Relaxed structures from a DFT study of interstitial Si in InN (P63mc)

They can include metastable forms and reference structures, such as a clean host or a free molecule. Learned potentials proposed many of the starting structures, and made any amorphous part.

A periodic cell (In36N36Si, charge +3, net moment 1 μB), relaxed in HSE06:
73
Lattice="10.6423 0 0 5.3212 9.2165 0 0 0 11.4437" pbc="T T T"
Si 1.777 1.024 1.403
N 10.971 1.839 2.131
N 3.217 1.852 2.107
N 7.081 2.03 2.147
N 5.301 5.111 2.149
N 12.403 5.11 2.132
N 10.63 8.18 2.134
N 14.181 8.183 2.134
N 7.084 8.579 2.135
N 8.866 5.113 2.153
In 5.267 0.992 2.796
In 8.887 0.991 2.798
In 3.494 4.058 2.797
In 7.082 4.084 2.836
In 10.67 4.064 2.802
In 5.306 7.194 2.797
In 8.859 7.198 2.801
In 12.404 7.157 2.832
In 1.703 0.952 3.75
N 5.28 1.029 4.96
N 8.902 1.034 4.964
N 3.532 4.058 4.962
N 7.088 4.09 4.983
N 10.643 4.058 4.971
N 5.349 7.191 4.966
N 8.834 7.187 4.972
N 12.413 7.165 4.983
In 7.087 2.041 5.63
In 5.312 5.115 5.629
In 8.864 5.115 5.632
N 1.761 1.01 5.741
In 12.412 5.12 5.662
In 10.64 8.188 5.659
In 14.187 8.19 5.658
In 3.693 2.133 5.871
In 10.473 2.145 5.901
In 7.094 7.987 5.916
N 7.084 2.045 7.801
N 5.315 5.109 7.801
N 8.854 5.108 7.804
N 12.407 5.123 7.827
N 10.641 8.182 7.822
N 14.175 8.183 7.82
N 3.589 2.071 8.036
N 10.581 2.073 8.066
N 7.088 8.125 8.084
In 1.767 1.021 8.233
In 5.383 0.977 8.541
In 8.779 0.975 8.545
In 7.083 4.087 8.512
In 3.539 4.17 8.542
In 10.63 4.18 8.549
In 5.23 7.109 8.545
In 8.943 7.109 8.548
In 12.408 7.163 8.522
N 5.368 0.986 10.712
N 8.811 0.988 10.716
N 7.087 4.091 10.695
N 3.54 4.157 10.713
N 10.635 4.156 10.721
N 5.26 7.136 10.716
N 8.92 7.132 10.72
N 12.411 7.165 10.694
N 1.771 1.022 11.117
In 3.691 2.131 11.149
In 10.501 2.123 11.118
In 7.09 8.038 11.087
In 7.089 2.066 11.427
In 5.336 5.107 11.429
In 8.839 5.104 11.434
In 12.411 5.15 11.423
In 10.666 8.173 11.424
In 14.156 8.174 11.423

A periodic cell (In36N36Si, charge +4), relaxed in DD-RSH-CAM:
73
Lattice="10.6423 0 0 5.3212 9.2165 0 0 0 11.4437" pbc="T T T"
In 11.79 2.706 1.111
N 3.333 2.053 2.034
N 12.316 4.932 2.038
N 7.066 2.029 2.105
N 5.281 5.092 2.138
N 7.062 8.145 2.146
N 10.607 8.168 2.137
N 14.164 8.172 2.103
N 8.816 5.107 2.15
In 5.291 1.006 2.78
In 8.809 0.986 2.817
N 10.7 2.075 2.793
In 7.046 4.075 2.836
In 5.282 7.131 2.834
In 8.833 7.144 2.827
In 12.389 7.146 2.781
In 3.542 4.09 2.857
In 1.872 0.784 3.114
In 10.489 4.292 3.116
N 5.288 1.018 4.942
N 12.396 7.14 4.943
N 8.809 0.987 5.019
N 3.529 4.084 5.006
N 7.08 4.093 4.995
N 5.313 7.153 4.994
N 8.847 7.152 4.998
N 1.808 0.966 5.244
In 10.619 2.029 5.249
N 10.614 4.148 5.246
In 3.595 2.066 5.734
In 7.051 2.053 5.651
In 5.312 5.113 5.686
In 12.457 5.151 5.734
In 14.174 8.148 5.651
In 10.622 8.179 5.651
In 8.777 5.152 5.771
In 7.079 8.091 5.771
N 7.057 2.061 7.821
N 14.187 8.146 7.821
N 10.621 8.176 7.829
N 3.574 2.059 7.908
N 5.33 5.12 7.853
N 8.839 5.127 7.935
N 12.443 5.132 7.908
N 7.09 8.156 7.935
In 8.738 0.944 8.409
In 1.843 0.984 8.393
In 10.647 4.169 8.393
In 5.341 0.987 8.521
N 10.622 2.031 8.533
In 3.582 4.112 8.544
In 12.397 7.198 8.52
In 7.069 4.085 8.573
In 5.302 7.145 8.573
In 8.878 7.169 8.612
Si 10.552 1.992 10.298
N 9.059 1.133 10.65
N 5.404 0.998 10.697
N 3.575 4.11 10.712
N 7.114 4.095 10.731
N 5.331 7.18 10.73
N 12.438 7.249 10.696
N 8.857 7.157 10.777
N 1.459 1.237 10.859
N 10.673 3.709 10.864
In 3.695 2.064 11.288
In 12.506 5.237 11.291
In 7.191 2.07 11.396
In 5.359 5.14 11.426
In 8.889 5.054 11.437
In 7.05 8.238 11.433
In 10.633 8.185 11.428
In 14.257 8.262 11.393

A periodic cell (In36N36Si, charge +3, net moment 1 μB), relaxed in DD-RSH-CAM:
73
Lattice="10.6423 0 0 5.3212 9.2165 0 0 0 11.4437" pbc="T T T"
In 11.796 2.704 1.114
N 3.333 2.053 2.031
N 12.318 4.932 2.038
N 7.069 2.029 2.106
N 5.283 5.093 2.14
N 10.608 8.17 2.137
N 14.164 8.172 2.105
N 8.82 5.104 2.152
N 7.062 8.149 2.151
In 5.284 1.01 2.777
In 8.813 0.986 2.817
N 10.701 2.074 2.789
In 7.049 4.072 2.836
In 5.282 7.132 2.836
In 8.835 7.143 2.825
In 12.388 7.139 2.778
In 3.542 4.089 2.855
In 1.87 0.789 3.123
In 10.494 4.287 3.121
N 5.286 1.017 4.941
N 12.393 7.14 4.942
N 8.807 0.986 5.021
N 3.529 4.084 5.005
N 7.078 4.09 4.996
N 5.309 7.153 4.995
N 8.845 7.153 4.996
N 1.805 0.965 5.257
In 10.616 2.028 5.276
N 10.61 4.146 5.256
In 10.621 8.18 5.649
In 3.598 2.068 5.734
In 7.047 2.051 5.652
In 5.311 5.113 5.686
In 12.459 5.153 5.733
In 14.17 8.146 5.652
In 8.772 5.155 5.773
In 7.078 8.086 5.775
N 7.058 2.065 7.821
N 14.189 8.147 7.821
N 10.621 8.178 7.829
N 3.577 2.062 7.907
N 5.333 5.123 7.853
N 8.838 5.132 7.935
N 12.443 5.136 7.907
N 7.092 8.152 7.935
In 8.737 0.944 8.403
In 1.847 0.98 8.387
In 10.645 4.173 8.386
In 5.342 0.987 8.521
N 10.624 2.031 8.516
In 3.583 4.116 8.543
In 12.397 7.201 8.522
In 7.07 4.086 8.576
In 5.302 7.145 8.576
In 8.88 7.171 8.619
Si 10.555 1.992 10.287
N 9.063 1.135 10.644
N 5.404 0.999 10.697
N 3.575 4.113 10.708
N 7.113 4.096 10.734
N 5.331 7.18 10.734
N 12.437 7.249 10.697
N 1.461 1.235 10.842
N 10.675 3.709 10.85
N 8.853 7.155 10.784
In 3.688 2.061 11.276
In 12.497 5.232 11.283
In 7.191 2.068 11.395
In 5.356 5.138 11.427
In 8.895 5.051 11.436
In 7.05 8.243 11.436
In 10.632 8.185 11.428
In 14.256 8.262 11.394

A periodic cell (In36N36Si, charge +2), relaxed in DD-RSH-CAM:
73
Lattice="10.6423 0 0 5.3212 9.2165 0 0 0 11.4437" pbc="T T T"
Si 0.008 0.012 1.728
N 10.654 1.686 2.096
N 3.604 2.078 2.122
N 7.053 2.077 2.121
N 5.328 5.067 2.12
N 8.865 5.112 2.134
N 12.424 5.114 2.137
N 10.646 8.195 2.135
N 6.785 8.387 2.082
N 14.511 8.379 2.072
In 5.327 1.026 2.849
In 10.645 4.152 2.85
In 8.922 7.135 2.847
In 12.372 7.137 2.848
In 3.558 4.095 2.851
In 7.091 4.092 2.853
In 5.323 6.914 3.048
In 8.646 1.149 3.057
In 2.009 1.155 3.062
N 5.326 1.024 5.003
N 3.554 4.094 5.004
N 7.097 4.093 5.006
N 10.647 4.081 4.98
N 8.863 7.172 4.976
N 12.43 7.171 4.98
N 1.803 1.036 5.132
N 8.85 1.035 5.13
N 5.326 7.141 5.123
In 8.864 5.113 5.699
In 12.432 5.113 5.7
In 7.118 8.18 5.749
In 10.648 8.204 5.7
In 14.178 8.18 5.749
In 3.603 2.076 5.77
In 7.052 2.075 5.769
In 10.648 2.067 5.752
In 5.327 5.066 5.765
N 3.573 2.059 7.901
N 7.074 2.058 7.901
N 10.644 2.061 7.9
N 5.323 5.089 7.896
N 8.867 5.117 7.858
N 12.423 5.115 7.857
N 7.108 8.182 7.896
N 10.643 8.195 7.859
N 14.179 8.181 7.896
In 1.796 1.032 8.504
In 8.85 1.031 8.505
In 10.643 4.121 8.532
In 5.322 7.139 8.502
In 8.891 7.153 8.533
In 12.394 7.152 8.533
In 5.323 1.013 8.584
In 3.543 4.096 8.582
In 7.102 4.096 8.581
N 1.795 1.04 10.68
N 5.328 1.023 10.748
N 8.861 1.036 10.68
N 3.549 4.099 10.746
N 7.104 4.099 10.745
N 10.646 4.131 10.724
N 5.324 7.144 10.672
N 8.893 7.159 10.723
N 12.398 7.158 10.722
In 10.65 2.085 11.197
In 7.119 8.182 11.198
In 14.172 8.178 11.199
In 3.559 2.053 11.39
In 7.099 2.052 11.389
In 5.328 5.116 11.388
In 8.862 5.12 11.399
In 12.433 5.119 11.401
In 10.647 8.205 11.4

A periodic cell (In36N36Si), relaxed in DD-RSH-CAM:
73
Lattice="10.6423 0 0 5.3212 9.2165 0 0 0 11.4437" pbc="T T T"
In 14.351 8.285 0.048
In 3.515 2.027 0.063
Si 0.637 0.357 1.131
N 10.815 1.819 2.064
N 7.16 2.062 2.145
N 8.899 5.135 2.145
N 5.367 5.17 2.143
N 7.007 8.461 2.067
N 3.663 2.115 2.215
N 12.424 5.088 2.152
N 14.105 8.146 2.24
N 10.62 8.218 2.155
In 7.115 4.107 2.832
In 10.678 4.066 2.819
In 8.867 7.208 2.819
In 5.404 1.037 2.874
In 8.864 0.98 2.877
In 3.6 4.162 2.872
In 12.351 7.129 2.866
In 5.284 7.186 2.874
In 2.061 1.193 3.198
N 5.32 1.032 5.034
N 8.888 1.034 5.032
N 3.552 4.093 5.031
N 7.099 4.099 4.983
N 10.656 4.059 4.982
N 5.341 7.178 5.031
N 8.845 7.196 4.981
N 12.389 7.152 5.021
N 1.809 1.042 5.249
In 8.873 5.12 5.633
In 7.097 2.065 5.689
In 5.336 5.113 5.691
In 12.425 5.118 5.708
In 10.647 8.201 5.706
In 14.171 8.179 5.671
In 3.621 2.092 5.837
In 10.622 2.061 5.789
In 7.097 8.166 5.788
N 7.044 2.061 7.84
N 5.31 5.066 7.844
N 8.859 5.113 7.8
N 14.185 8.184 7.824
N 12.443 5.14 7.874
N 10.676 8.202 7.871
N 3.519 2.029 7.993
N 10.626 2.059 7.99
N 7.102 8.166 7.99
In 8.784 0.999 8.479
In 7.096 4.094 8.544
In 10.65 4.173 8.492
In 5.264 7.103 8.485
In 8.944 7.131 8.495
In 1.746 1.003 8.579
In 5.318 1.013 8.601
In 3.54 4.094 8.604
In 12.444 7.18 8.596
N 8.721 1.065 10.619
N 5.292 7.026 10.626
N 7.108 4.101 10.72
N 10.669 4.228 10.672
N 9.008 7.121 10.675
N 5.262 1.024 10.765
N 3.518 4.042 10.768
N 12.527 7.229 10.769
N 1.639 0.933 11.1
In 10.411 2.224 11.06
In 7.147 7.898 11.063
In 7.025 2.066 11.42
In 5.304 5.052 11.417
In 8.87 5.117 11.425
In 12.467 5.183 11.433
In 10.73 8.204 11.435

A periodic cell (In36N36Si, charge +3, net moment 1 μB), relaxed in DD-RSH-CAM:
73
Lattice="10.6423 0 0 5.3212 9.2165 0 0 0 11.4437" pbc="T T T"
Si 1.777 1.024 1.403
N 3.211 1.849 2.107
N 10.976 1.835 2.131
N 7.081 2.029 2.148
N 5.301 5.111 2.15
N 12.403 5.11 2.132
N 10.63 8.18 2.134
N 14.18 8.183 2.133
N 7.083 8.585 2.134
N 8.865 5.113 2.153
In 5.265 0.991 2.794
In 8.888 0.99 2.796
In 3.492 4.057 2.796
In 7.082 4.084 2.835
In 10.671 4.063 2.801
In 5.305 7.195 2.796
In 8.859 7.2 2.8
In 12.404 7.157 2.831
In 1.703 0.952 3.749
N 5.279 1.029 4.96
N 8.904 1.034 4.964
N 3.532 4.058 4.962
N 7.088 4.091 4.983
N 10.645 4.057 4.971
N 5.35 7.192 4.966
N 8.834 7.188 4.972
N 12.413 7.166 4.983
In 7.088 2.041 5.628
In 5.312 5.115 5.627
In 8.864 5.115 5.629
N 1.761 1.01 5.744
In 12.412 5.12 5.662
In 10.639 8.188 5.659
In 14.187 8.19 5.658
In 3.692 2.132 5.872
In 10.474 2.145 5.903
In 7.095 7.989 5.918
N 7.084 2.045 7.8
N 5.314 5.109 7.8
N 8.854 5.108 7.803
N 12.407 5.122 7.827
N 10.64 8.182 7.823
N 14.175 8.183 7.821
N 3.59 2.071 8.038
N 10.581 2.073 8.07
N 7.088 8.124 8.088
In 1.767 1.021 8.229
In 5.383 0.977 8.542
In 8.778 0.975 8.545
In 7.083 4.087 8.51
In 3.54 4.17 8.542
In 10.63 4.18 8.549
In 5.23 7.109 8.546
In 8.943 7.108 8.549
In 12.408 7.163 8.521
N 5.368 0.986 10.712
N 8.811 0.989 10.716
N 7.088 4.092 10.695
N 3.54 4.157 10.714
N 10.635 4.157 10.721
N 5.26 7.135 10.717
N 8.92 7.131 10.721
N 12.412 7.165 10.694
N 1.772 1.022 11.125
In 10.504 2.122 11.118
In 7.09 8.041 11.088
In 3.688 2.13 11.15
In 7.089 2.066 11.427
In 5.335 5.106 11.429
In 8.84 5.104 11.434
In 12.411 5.15 11.421
In 10.666 8.173 11.423
In 14.157 8.174 11.422
